TaW2MoS8 (P-6m2)

TaW2MoS8 was derived from NbW2MoS8 (P-6m2; itself made from WS2 by substitution) by replacing Nb by Ta.

Structure relaxed by PBE+D3(BJ) in the program GPAW.

Computing times, on virtual CPUs of a shared server
Method | k-points | One run
PBE+D3(BJ) (GPAW) | 11×11×1 | 2.4 min on 2 CPUs
r2SCAN+rVV10 (VASP) | 11×11×1 | not given
One run is the wall time to compute the 12-atom cell from scratch, at fixed geometry with those k-points, plus any analysis of its bands, orbitals and charges, which differs between methods.

The density of states is a broadened average over interpolated bands, and can be 20% or more from the value at the Fermi level itself. The formation energy's elemental references include the S8 molecule.

The crystal is hexagonal, P-6m2 (No. 187), with a = 3.190 Å, c = 24.085 Å. Its sites are S 2i (2/3, 1/3, 0.1857), 2g (0, 0, 0.0667), 2i (2/3, 1/3, 0.3154), 2g (0, 0, 0.4356); Ta 1e (2/3, 1/3, 0); Mo 1f (2/3, 1/3, 1/2); W 2g (0, 0, 0.2506).

Method | Formation energy (eV/atom) | Volume per atom (Å³) | Density of states within 0.4 eV of E_F (states/eV per atom)
PBE+D3(BJ) | −1.021 | 17.69 | 0.17

It has no band gap in PBE+D3(BJ), and the states at the Fermi level are mainly Ta d and S p.